Monoclinic Cd2Sc2InGaO8 from first principles

Cd2Sc2InGaO8 was modelled from Cd2In3GaO8 (R-3m; itself made from CdIn2O4 by substitution) by replacing 66.7% of the In by Sc in an ordered pattern.

Method
PBE: plane-wave DFT (VASP), gave the structure
MACE-MPA-0+D3(BJ): machine-learned potential, relaxed for itself
r2SCAN+rVV10: meta-GGA DFT (VASP), at the PBE geometry

Computing times, on virtual CPUs of a shared server
Method | k-points | One run
PBE (VASP) | 5×5×5 | 5.2 min on 2 CPUs
r2SCAN+rVV10 (VASP) | 5×5×5 | 6 min on 6 CPUs
MACE-MPA-0+D3(BJ) | n/a | under 1 s on 1 CPU
One run is the wall time to compute the 14-atom cell from scratch, at fixed geometry with those k-points, plus any analysis of its bands, orbitals and charges, which differs between methods.

Structure
The crystal is monoclinic (C2/m). Its primitive cell in POSCAR format:
Cd2Sc2InGaO8
1.0
3.2137 1.8616 5.1686
-3.2137 1.8616 5.1686
0 -3.7564 5.1806
O Ga Cd Sc In
8 1 2 2 1
Direct
0.7399 0.7399 0.7246
0.2695 0.7028 0.2793
0.7028 0.2695 0.2793
0.2689 0.2689 0.7019
0.2972 0.7305 0.7207
0.7311 0.7311 0.2981
0.2601 0.2601 0.2754
0.7305 0.2972 0.7207
0.5 0.5 0.5
0.1262 0.1262 0.1213
0.8738 0.8738 0.8787
0.5 0 0.5
0 0.5 0.5
0.5 0.5 0

Stability
At 0 K, MACE-MPA-0+D3(BJ) finds no imaginary vibration at the zone centre. Its PBE energy of mixing from Cd2In3GaO8 and Cd2Sc3GaO8 in the R-3m structure is +12 meV/atom.

Properties
Method | Band gap (eV) | Formation energy (eV/atom) | Volume per atom (Å³) | Bulk modulus (GPa)
PBE | 1.81 | −2.164 | 13.34 | n/a
MACE-MPA-0+D3(BJ) | n/a | −2.368 | 13.03 | 144
r2SCAN+rVV10 | 2.26 | n/a | n/a | n/a

In PBE the gap is indirect; the valence edge is mainly O p.